Crystal record: Ag4InSn2Sb (I4/mmm)

Ag4InSn2Sb was built from Au4InSn2Sb (I4/mmm) by replacing Au by Ag.

How was it computed?
The geometry is from r2SCAN (our DFT code, 500 eV cutoff) under symmetry constraints. Values from PBEsol (our DFT code), the machine-learned potential PET-OMat-S and r2SCAN+rVV10 (our DFT code) follow a separate relaxation.

Computing times, on virtual CPUs of a shared AMD EPYC server
Method | k-points | One run
r2SCAN (our DFT code) | 9×9×9 | 1.7 min on 1 CPU
r2SCAN (VASP) | 9×9×9 | not given
PBEsol (our DFT code) | 9×9×9 | 55 s on 1 CPU
r2SCAN+rVV10 (our DFT code) | 9×9×9 | 52 s on 1 CPU
HSE06 (our DFT code) | 7×7×7 | 99 s on 12 CPUs
PET-OMat-S | n/a | under 1 s on 1 CPU
One run is the wall time to compute the 8-atom cell from scratch, at fixed geometry with those k-points, plus any analysis of its bands, orbitals and charges, which differs between methods.

A machine-learned potential finds that this structure, once disturbed, distorts and gains at least 123 meV per atom. The density of states is a broadened average over interpolated bands, and can be 20% or more from the value at the Fermi level itself.

Where are the atoms?
The crystal is tetragonal (I4/mmm). Its primitive cell in fractional coordinates:
a, b, c = 7.025, 7.025, 7.025 Å; α, β, γ = 131.75°, 131.75°, 70.63°
In 0 0 0
Sn 0.75 0.25 0.5
Sn 0.25 0.75 0.5
Sb 0.5 0.5 0
Ag 0.5 0 0.5
Ag 0 0.5 0.5
Ag 0.2456 0.2456 0
Ag 0.7544 0.7544 0

What does the calculation predict?
Method | Formation energy (eV/atom) | Volume per atom (Å³) | Density of states at E_F (states/eV per atom) | Highest phonon at Γ (cm⁻¹)
r2SCAN | 0.211 | 23.63 | 0.46 | n/a
PBEsol | 0.155 | 22.83 | 0.46 | 149
PET-OMat-S | 0.161 | 24.73 | n/a | 120
r2SCAN+rVV10 | 0.212 | 23.15 | 0.45 | n/a

It has no band gap in r2SCAN. It has none in HSE06 either. VdW-DF2 in the program VASP disagrees on the volume per atom, giving 28.02 Å³.

What is known of its stability?
At 0 K, PBEsol finds it unstable, with imaginary vibration at the zone centre (down to 43i cm⁻¹). In r2SCAN it is unstable against its elements.